Relaxed structures: HfNbMn2

Films of HfNbMn2 with (110) faces were cut to different thicknesses. Each has the bulk's composition, and bare surfaces. The in-plane lattice was held at the bulk's, and all atoms relaxed.

The (110) surface of HfNbMn2 (P4/mmm), 4.3 Å film, spin-polarized, relaxed in PBEsol (our DFT code):
8
Lattice="6.1637 0 0 0 4.3366 0 0 0 15.1683" pbc="T T F"
Hf 0 2.168 6.38
Nb 3.082 2.168 6.44
Mn 1.645 0 6.783
Mn 4.519 0 6.783
Mn 1.645 2.168 8.385
Mn 4.519 2.168 8.385
Nb 3.082 0 8.728
Hf 0 0 8.788

The (110) surface of HfNbMn2 (P4/mmm), 4.3 Å film, spin-polarized, relaxed in r2SCAN (VASP) (doubtful):
8
Lattice="6.2073 0 0 0 4.374 0 0 0 15.1683" pbc="T T F"
Nb 3.104 2.187 6.345
Hf 0 2.187 6.361
Mn 1.657 0 6.72
Mn 4.55 0 6.72
Mn 1.657 2.187 8.448
Mn 4.55 2.187 8.448
Hf 0 0 8.807
Nb 3.104 0 8.824

The (110) surface of HfNbMn2 (P4/mmm), 6.5 Å film, spin-polarized, relaxed in PBEsol (our DFT code):
12
Lattice="6.1637 0 0 0 4.3366 0 0 0 17.3366" pbc="T T F"
Hf 0 2.168 6.371
Nb 3.082 2.168 6.49
Mn 1.65 0 6.627
Mn 4.513 0 6.627
Hf 0 0 8.668
Nb 3.082 0 8.668
Mn 1.596 2.168 8.668
Mn 4.568 2.168 8.668
Mn 1.65 0 10.709
Mn 4.513 0 10.709
Nb 3.082 2.168 10.847
Hf 0 2.168 10.966

The (110) surface of HfNbMn2 (P4/mmm), 6.5 Å film, spin-polarized, relaxed in r2SCAN (VASP) (doubtful):
12
Lattice="6.2073 0 0 0 4.374 0 0 0 17.3366" pbc="T T F"
Hf 0 2.187 6.3
Nb 3.104 2.187 6.292
Mn 1.671 0 6.549
Mn 4.537 0 6.549
Hf 0 0 8.668
Nb 3.104 0 8.668
Mn 1.633 2.187 8.668
Mn 4.574 2.187 8.668
Mn 1.671 0 10.788
Mn 4.537 0 10.788
Hf 0 2.187 11.037
Nb 3.104 2.187 11.044

The (110) surface of HfNbMn2 (P4/mmm), 8.7 Å film, spin-polarized, relaxed in PBEsol (our DFT code):
16
Lattice="6.1637 0 0 0 4.3366 0 0 0 19.5049" pbc="T T F"
Hf 0 2.168 6.376
Nb 3.082 2.168 6.525
Mn 1.666 0 6.631
Mn 4.498 0 6.631
Mn 1.597 2.168 8.615
Mn 4.567 2.168 8.615
Hf 0 0 8.658
Nb 3.082 0 8.704
Hf 0 2.168 10.847
Nb 3.082 2.168 10.801
Mn 1.597 0 10.89
Mn 4.567 0 10.89
Mn 1.666 2.168 12.874
Mn 4.498 2.168 12.874
Nb 3.082 0 12.98
Hf 0 0 13.129
